Computed properties of AuSbP2O7 (C2)

The starting structure is that of Mn2V2O7 (C2/m), with Mn replaced by equal parts of Au and Sb and V replaced by P in one ordered arrangement.

Method
Structure relaxed by PBEsol in the program VASP. Also run on that structure: the hybrid PBE0@PBE (GPAW). Relaxed separately: the machine-learned potential MACE-MPA-0.

Computing times, on virtual CPUs of a shared server
Method | k-points | One run
PBEsol (VASP) | 5×5×6 | not given
r2SCAN (VASP) | 5×5×6 | not given
PBE0@PBE (GPAW) | 3×3×3 | 4.4 min on 4 CPUs
MACE-MPA-0 | n/a | under 1 s on 1 CPU
One run is the wall time to compute the 11-atom cell from scratch, at fixed geometry with those k-points, plus any analysis of its bands, orbitals and charges, which differs between methods.

A machine-learned potential finds that this structure, once disturbed, distorts and gains at least 67 meV per atom. The PBE0@PBE k-mesh misses a band edge, which was reached by a step of 0.16 eV along the PBEsol bands. The formation energy's elemental references include orthorhombic P. In PBEsol, the conduction edge lies off the points of symmetry and was only roughly located, which at times puts the electron mass 10% or more off.

Structure
{"space_group": "C2 (No. 5)", "abc_angstrom": [6.857, 9.419, 4.704], "angles": [90, 102.82, 90], "sites": [["O", "2b", 0, 0.5571, 0.5], ["O", "4c", 0.2538, 0.6285, 0.2387], ["O", "4c", 0.1873, 0.3601, 0.2903], ["O", "4c", 0.1395, 0.0011, 0.271], ["P", "4c", 0.293, 0.0043, 0.5704], ["Sb", "2a", 0, 0.1722, 0], ["Au", "2a", 0, 0.7827, 0]]}

Sb has 6 O at 2.14 to 2.42 Å; P has 4 O at 1.50 to 1.61 Å; Au has 4 O at 2.35 to 2.50 Å.

Properties
Property | PBEsol | PBE0@PBE | MACE-MPA-0
Band gap (eV) | 1.88 | 4.29 | n/a
Formation energy (eV/atom) | −1.621 | n/a | −1.716
Volume per atom (Å³) | 13.47 | n/a | 14.15
Harmonic-mean electron mass (m_e) | 1.168 | n/a | n/a

In PBEsol the gap is indirect; the valence edge is mainly Au d and O p.

Stability
At 0 K, MACE-MPA-0 finds it unstable, with imaginary vibration at the zone centre (down to 30i cm⁻¹).